Relaxed structures: SrAg2Al5

In SrAg2Al5, one Ag atom in 8 was replaced by Cd or Au. All runs used one cell of 32 atoms, in which the atoms and the lattice relaxed.

Cd substituting for Ag in SrAg2Al5 (Immm), 1 in 8, relaxed in r2SCAN:
{"group": "Fmm2", "cell": {"a": 8.374, "b": 15.017, "c": 20.352}, "sites": [["Ag", "4a", 0, 0, 0.126], ["Ag", "4a", 0, 0, 0.6242], ["Ag", "4a", 0, 0, 0.8757], ["Ag", "8b", 0.25, 0.25, 0.1251], ["Ag", "8b", 0.25, 0.25, 0.375], ["Al", "4a", 0, 0, 0.0013], ["Al", "4a", 0, 0, 0.5001], ["Al", "8b", 0.25, 0.25, 0.2497], ["Al", "8c", 0, 0.1564, 0.8213], ["Al", "8c", 0, 0.1579, 0.6784], ["Al", "8c", 0, 0.1584, 0.1775], ["Al", "8c", 0, 0.1627, 0.3179], ["Al", "16e", 0.2443, 0.0931, 0.9314], ["Al", "16e", 0.2483, 0.0919, 0.0723], ["Cd", "4a", 0, 0, 0.3703], ["Sr", "8c", 0, 0.2476, 0.5005], ["Sr", "8d", 0.2474, 0, 0.7483]]}

Cd substituting for Ag in SrAg2Al5 (Immm), 1 in 8, relaxed in PBEsol:
{"group": "Fmm2", "cell": {"a": 8.301, "b": 15.01, "c": 20.225}, "sites": [["Ag", "4a", 0, 0, 0.3736], ["Ag", "4a", 0, 0, 0.6244], ["Ag", "4a", 0, 0, 0.8757], ["Ag", "8b", 0.25, 0.25, 0.1248], ["Ag", "8b", 0.25, 0.25, 0.3752], ["Al", "4a", 0, 0, 0.0002], ["Al", "4a", 0, 0, 0.4986], ["Al", "8b", 0.25, 0.25, 0.2504], ["Al", "8c", 0, 0.1557, 0.6784], ["Al", "8c", 0, 0.1571, 0.8222], ["Al", "8c", 0, 0.1577, 0.3227], ["Al", "8c", 0, 0.162, 0.1813], ["Al", "16e", 0.2444, 0.094, 0.5691], ["Al", "16e", 0.2482, 0.0926, 0.4272], ["Cd", "4a", 0, 0, 0.1302], ["Sr", "8c", 0, 0.2474, 0.9995], ["Sr", "8d", 0.2473, 0, 0.7517]]}

Cd substituting for Ag in SrAg2Al5 (Immm), 1 in 8, relaxed in r2SCAN+SOC:
{"group": "Fmm2", "cell": {"a": 8.372, "b": 15.016, "c": 20.345}, "sites": [["Ag", "4a", 0, 0, 0.126], ["Ag", "4a", 0, 0, 0.6243], ["Ag", "4a", 0, 0, 0.8757], ["Ag", "8b", 0.25, 0.25, 0.1251], ["Ag", "8b", 0.25, 0.25, 0.3749], ["Al", "4a", 0, 0, 0.0013], ["Al", "4a", 0, 0, 0.5002], ["Al", "8b", 0.25, 0.25, 0.2497], ["Al", "8c", 0, 0.1564, 0.8214], ["Al", "8c", 0, 0.1579, 0.6784], ["Al", "8c", 0, 0.1584, 0.1775], ["Al", "8c", 0, 0.1626, 0.3179], ["Al", "16e", 0.2441, 0.0931, 0.9314], ["Al", "16e", 0.2483, 0.0919, 0.0724], ["Cd", "4a", 0, 0, 0.3704], ["Sr", "8c", 0, 0.2475, 0.5005], ["Sr", "8d", 0.2475, 0, 0.7484]]}

Cd substituting for Ag in SrAg2Al5 (Immm), 1 in 8, relaxed in HSE06:
{"group": "Fmm2", "cell": {"a": 8.382, "b": 15.079, "c": 20.429}, "sites": [["Ag", "4a", 0, 0, 0.1262], ["Ag", "4a", 0, 0, 0.6241], ["Ag", "4a", 0, 0, 0.8757], ["Ag", "8b", 0.25, 0.25, 0.1251], ["Ag", "8b", 0.25, 0.25, 0.375], ["Al", "4a", 0, 0, 0.0014], ["Al", "4a", 0, 0, 0.5001], ["Al", "8b", 0.25, 0.25, 0.2496], ["Al", "8c", 0, 0.1562, 0.8212], ["Al", "8c", 0, 0.1576, 0.6785], ["Al", "8c", 0, 0.1582, 0.1776], ["Al", "8c", 0, 0.1623, 0.3176], ["Al", "16e", 0.244, 0.0934, 0.9316], ["Al", "16e", 0.2479, 0.0921, 0.0723], ["Cd", "4a", 0, 0, 0.3702], ["Sr", "8c", 0, 0.2473, 0.5005], ["Sr", "8d", 0.2473, 0, 0.7482]]}

Au substituting for Ag in SrAg2Al5 (Immm), 1 in 8, relaxed in r2SCAN:
{"group": "Fmm2", "cell": {"a": 8.352, "b": 14.983, "c": 20.229}, "sites": [["Ag", "4a", 0, 0, 0.1244], ["Ag", "4a", 0, 0, 0.6258], ["Ag", "4a", 0, 0, 0.8748], ["Ag", "8b", 0.25, 0.25, 0.125], ["Ag", "8b", 0.25, 0.25, 0.3749], ["Al", "4a", 0, 0, 0.5007], ["Al", "4a", 0, 0, 0.9994], ["Al", "8b", 0.25, 0.25, 0.2501], ["Al", "8c", 0, 0.1566, 0.3221], ["Al", "8c", 0, 0.1579, 0.1789], ["Al", "8c", 0, 0.1582, 0.8217], ["Al", "8c", 0, 0.1583, 0.6789], ["Al", "16e", 0.2492, 0.092, 0.571], ["Al", "16e", 0.2492, 0.092, 0.4277], ["Au", "4a", 0, 0, 0.3761], ["Sr", "8c", 0, 0.2492, 0.9999], ["Sr", "8d", 0.2492, 0, 0.2503]]}

Au substituting for Ag in SrAg2Al5 (Immm), 1 in 8, relaxed in PBEsol:
{"group": "Fmm2", "cell": {"a": 8.287, "b": 14.971, "c": 20.113}, "sites": [["Ag", "4a", 0, 0, 0.1246], ["Ag", "4a", 0, 0, 0.6262], ["Ag", "4a", 0, 0, 0.8745], ["Ag", "8b", 0.25, 0.25, 0.1248], ["Ag", "8b", 0.25, 0.25, 0.3751], ["Al", "4a", 0, 0, 0.5009], ["Al", "4a", 0, 0, 0.9995], ["Al", "8b", 0.25, 0.25, 0.2501], ["Al", "8c", 0, 0.1561, 0.3222], ["Al", "8c", 0, 0.1571, 0.1784], ["Al", "8c", 0, 0.1574, 0.822], ["Al", "8c", 0, 0.1576, 0.6785], ["Al", "16e", 0.2492, 0.0927, 0.5715], ["Al", "16e", 0.2496, 0.0927, 0.4275], ["Au", "4a", 0, 0, 0.3759], ["Sr", "8c", 0, 0.2493, 0.9999], ["Sr", "8d", 0.2491, 0, 0.2503]]}

Au substituting for Ag in SrAg2Al5 (Immm), 1 in 8, relaxed in r2SCAN+SOC:
{"group": "Fmm2", "cell": {"a": 8.349, "b": 14.981, "c": 20.217}, "sites": [["Ag", "4a", 0, 0, 0.3757], ["Ag", "4a", 0, 0, 0.6252], ["Ag", "4a", 0, 0, 0.8741], ["Ag", "8b", 0.25, 0.25, 0.1251], ["Ag", "8b", 0.25, 0.25, 0.3749], ["Al", "4a", 0, 0, 0.5007], ["Al", "4a", 0, 0, 0.9992], ["Al", "8b", 0.25, 0.25, 0.2499], ["Al", "8c", 0, 0.1563, 0.1776], ["Al", "8c", 0, 0.1579, 0.321], ["Al", "8c", 0, 0.1582, 0.6782], ["Al", "8c", 0, 0.1583, 0.8211], ["Al", "16e", 0.2489, 0.0919, 0.0725], ["Al", "16e", 0.2491, 0.092, 0.9291], ["Au", "4a", 0, 0, 0.1235], ["Sr", "8c", 0, 0.249, 0.5001], ["Sr", "8d", 0.249, 0, 0.2496]]}

Au substituting for Ag in SrAg2Al5 (Immm), 1 in 8, relaxed in HSE06:
{"group": "Fmm2", "cell": {"a": 8.36, "b": 15.044, "c": 20.291}, "sites": [["Ag", "4a", 0, 0, 0.1242], ["Ag", "4a", 0, 0, 0.6262], ["Ag", "4a", 0, 0, 0.8746], ["Ag", "8b", 0.25, 0.25, 0.125], ["Ag", "8b", 0.25, 0.25, 0.3749], ["Al", "4a", 0, 0, 0.501], ["Al", "4a", 0, 0, 0.9992], ["Al", "8b", 0.25, 0.25, 0.2501], ["Al", "8c", 0, 0.156, 0.3222], ["Al", "8c", 0, 0.1576, 0.1791], ["Al", "8c", 0, 0.158, 0.8216], ["Al", "8c", 0, 0.1581, 0.6792], ["Al", "16e", 0.249, 0.0922, 0.4276], ["Al", "16e", 0.249, 0.0922, 0.5708], ["Au", "4a", 0, 0, 0.3766], ["Sr", "8c", 0, 0.2491, 0.9999], ["Sr", "8d", 0.2489, 0, 0.2504]]}
